Cubic ScAuAgGa from first principles

The starting structure is a calculated one from the Open Quantum Materials Database.

Method
Structure relaxed by r2SCAN in our DFT code. Also run on that structure: the hybrid HSE06 (our DFT code). Relaxed separately: PBEsol (our DFT code) and the machine-learned potential PET-OMAD-S.

Computing times, on virtual CPUs of a shared AMD EPYC server
Method | k-points | One run
r2SCAN (our DFT code) | 11×11×11 | 31 s on 1 CPU
r2SCAN (GPAW) | 11×11×11 | not given
PBEsol (our DFT code) | 11×11×11 | 22 s on 1 CPU
TM (VASP) | 11×11×11 | not given
r2SCAN+SOC (our DFT code) | 11×11×11 | 60 s on 1 CPU
HSE06 (our DFT code) | 10×10×10 | 52 s on 8 CPUs
PET-OMAD-S | n/a | under 1 s on 1 CPU
One run is the wall time to compute the 4-atom cell from scratch, at fixed geometry with those k-points, plus any analysis of its bands, orbitals and charges, which differs between methods.

The Fermi velocity is from interpolated bands, which at times puts it 10 to 20% too low. HSE06 tends to make a metal's bands too wide and its moments too large, so a GGA is often nearer to measurement. The density of states is a broadened average over interpolated bands, and can be 20% or more from the value at the Fermi level itself.

Structure
The crystal is cubic (F-43m). Its primitive cell in POSCAR format:
ScAuAgGa
1.0
0 3.2735 3.2735
3.2735 0 3.2735
3.2735 3.2735 0
Sc Ga Ag Au
1 1 1 1
Direct
0 0 0
0.5 0.5 0.5
0.75 0.75 0.75
0.25 0.25 0.25

Properties
Property | r2SCAN | HSE06 | PBEsol | PET-OMAD-S
Formation energy (eV/atom) | −0.494 | n/a | −0.515 | −0.504
Volume per atom (Å³) | 17.54 | n/a | 17.15 | 17.11
Bulk modulus (GPa) | n/a | n/a | 116 | 105
Density of states at E_F (states/eV per atom) | 0.35 | 0.28 | 0.37 | n/a
Shear modulus (GPa) | n/a | n/a | 19 | 16
Highest phonon at Γ (cm⁻¹) | n/a | n/a | 213 | 210
Mean Fermi velocity (10⁵ m/s) | 6.8 | 7.9 | 6.5 | n/a

It has no band gap in r2SCAN. It has none in HSE06 either.

Stability
At 0 K, PBEsol finds no imaginary vibration at the zone centre, though PET-OMAD-S finds it unstable, with imaginary vibration in a supercell of 32 atoms (down to 28i cm⁻¹).